Relaxed structures: Ba10InAl10Bi

In Ba10InAl10Bi, every Bi atom was replaced by Sn, Sb or Pb. Each began in the structure of Ba10InAl10Bi, and the atoms and the lattice relaxed within its symmetry.

Ba10InAl10Sn (Pmm2), relaxed in PBEsol:
{"group": "Pmm2", "cell": {"a": 5.975, "b": 11.058, "c": 10.385}, "sites": [["Al", "1b", 0, 0.5, 0.4897], ["Al", "1d", 0.5, 0.5, 0.9891], ["Al", "2f", 0.2345, 0.5, 0.2563], ["Al", "2f", 0.2664, 0.5, 0.7544], ["Al", "2g", 0, 0.3199, 0.6672], ["Al", "2h", 0.5, 0.3204, 0.1656], ["Ba", "1a", 0, 0, 0.6662], ["Ba", "1c", 0.5, 0, 0.1684], ["Ba", "2g", 0, 0.2021, 0.3355], ["Ba", "2g", 0, 0.3312, 0.0003], ["Ba", "2h", 0.5, 0.204, 0.8306], ["Ba", "2h", 0.5, 0.3282, 0.5001], ["In", "1a", 0, 0, 0.0001], ["Sn", "1c", 0.5, 0, 0.4997]]}

Ba10InAl10Sb (Pmm2), relaxed in PBEsol:
{"group": "Pmm2", "cell": {"a": 5.966, "b": 11.048, "c": 10.354}, "sites": [["Al", "1b", 0, 0.5, 0.4909], ["Al", "1d", 0.5, 0.5, 0.9899], ["Al", "2f", 0.2351, 0.5, 0.2567], ["Al", "2f", 0.265, 0.5, 0.7537], ["Al", "2g", 0, 0.3181, 0.6672], ["Al", "2h", 0.5, 0.3193, 0.1669], ["Ba", "1a", 0, 0, 0.664], ["Ba", "1c", 0.5, 0, 0.1673], ["Ba", "2g", 0, 0.2063, 0.3324], ["Ba", "2g", 0, 0.3299, 0.9997], ["Ba", "2h", 0.5, 0.2051, 0.835], ["Ba", "2h", 0.5, 0.3253, 0.5006], ["In", "1a", 0, 0, 0.9977], ["Sb", "1c", 0.5, 0, 0.4993]]}

Ba10InAl10Pb (Pmm2), relaxed in PBEsol:
{"group": "Pmm2", "cell": {"a": 5.979, "b": 11.084, "c": 10.391}, "sites": [["Al", "1b", 0, 0.5, 0.4895], ["Al", "1d", 0.5, 0.5, 0.9896], ["Al", "2f", 0.2351, 0.5, 0.256], ["Al", "2f", 0.2663, 0.5, 0.7547], ["Al", "2g", 0, 0.3201, 0.667], ["Al", "2h", 0.5, 0.3202, 0.1658], ["Ba", "1a", 0, 0, 0.6678], ["Ba", "1c", 0.5, 0, 0.1666], ["Ba", "2g", 0, 0.2034, 0.3337], ["Ba", "2g", 0, 0.3314, 0.0001], ["Ba", "2h", 0.5, 0.2052, 0.8325], ["Ba", "2h", 0.5, 0.3292, 0.5003], ["In", "1a", 0, 0, 0.0006], ["Pb", "1c", 0.5, 0, 0.4994]]}
